Relaxed structures: ScInN2

Films of ScInN2 with (11-20) faces were cut to different thicknesses. Each has the bulk's composition, and bare surfaces. Indices refer to the conventional cell of the ordered crystal (R-3m). On the cubic axes of the simpler crystal in which Sc and In aren't told apart, (11-20) is of the type {110}. The in-plane lattice was held at the bulk's, and all atoms relaxed.

The (11-20) surface of ScInN2 (R-3m), 4.9 Å film, relaxed in PBE:
24
Lattice="10.7523 -0.0001 0 -0.9938 5.574 0 0 0 16.2688" pbc="T T F"
In 6.376 2.248 6.447
In 3.383 3.326 6.447
N 2.32 1.262 6.541
N 7.438 4.312 6.541
N 5.376 0 6.609
Sc 9.29 0.779 6.639
N -0.497 2.787 6.634
Sc 0.468 4.795 6.639
N 0 0 8.134
In 3.867 0.649 8.134
N 7.998 1.459 8.134
Sc 0.952 2.067 8.134
N 4.879 2.787 8.134
Sc 8.807 3.507 8.134
N 1.761 4.114 8.134
In 5.892 4.925 8.134
Sc 9.29 0.779 9.63
N -0.497 2.787 9.635
Sc 0.468 4.795 9.63
N 5.376 0 9.66
N 2.32 1.262 9.728
N 7.438 4.312 9.728
In 6.376 2.248 9.821
In 3.383 3.326 9.821

The (11-20) surface of ScInN2 (R-3m), 6.5 Å film, relaxed in PBE:
32
Lattice="10.7523 -0.0001 0 -0.9938 5.574 0 0 0 17.9033" pbc="T T F"
N 2.332 1.343 6.543
In 6.391 2.169 6.525
In 3.367 3.405 6.525
N 7.427 4.231 6.543
N 5.376 0 6.576
Sc 9.298 0.739 6.686
N -0.497 2.787 6.721
Sc 0.461 4.835 6.686
N 0 0 7.989
In 3.863 0.686 7.999
Sc 0.964 2.082 8.002
Sc 8.794 3.492 8.002
In 5.895 4.887 7.999
N 7.917 1.421 8.06
N 4.879 2.787 8.071
N 1.842 4.153 8.06
N 5.376 0 9.832
N 2.339 1.366 9.843
N 7.42 4.208 9.843
Sc 9.291 0.705 9.901
In 6.392 2.1 9.904
N -0.497 2.787 9.914
In 3.367 3.474 9.904
Sc 0.467 4.869 9.901
N 0 0 11.182
Sc 0.958 2.048 11.218
Sc 8.801 3.526 11.218
N 4.879 2.787 11.327
In 3.864 0.618 11.378
N 7.924 1.444 11.36
N 1.835 4.13 11.36
In 5.894 4.956 11.378

The (11-20) surface of ScInN2 (R-3m), 8.2 Å film, relaxed in PBE:
40
Lattice="10.7523 -0.0001 0 -0.9938 5.574 0 0 0 19.5377" pbc="T T F"
N 2.311 1.314 6.54
In 6.405 2.211 6.459
In 3.354 3.363 6.459
N 7.448 4.26 6.54
N 5.376 0 6.577
Sc 9.304 0.748 6.683
N -0.497 2.787 6.695
Sc 0.454 4.825 6.683
In 3.866 0.682 8.037
In 5.892 4.892 8.037
N 0 0 8.099
N 7.952 1.424 8.104
Sc 0.942 2.093 8.095
N 4.879 2.787 8.08
Sc 8.816 3.481 8.095
N 1.807 4.15 8.104
N 5.376 0 9.769
Sc 9.289 0.703 9.769
N 2.367 1.352 9.769
In 6.381 2.11 9.769
N -0.497 2.787 9.769
In 3.378 3.464 9.769
N 7.392 4.222 9.769
Sc 0.47 4.871 9.769
N 0 0 11.439
N 7.952 1.424 11.434
Sc 0.942 2.093 11.443
Sc 8.816 3.481 11.443
N 1.807 4.15 11.434
In 3.866 0.682 11.501
N 4.879 2.787 11.458
In 5.892 4.892 11.501
N -0.497 2.787 12.843
Sc 9.304 0.748 12.855
Sc 0.454 4.825 12.855
N 5.376 0 12.961
N 2.311 1.314 12.997
N 7.448 4.26 12.997
In 6.405 2.211 13.079
In 3.354 3.363 13.079
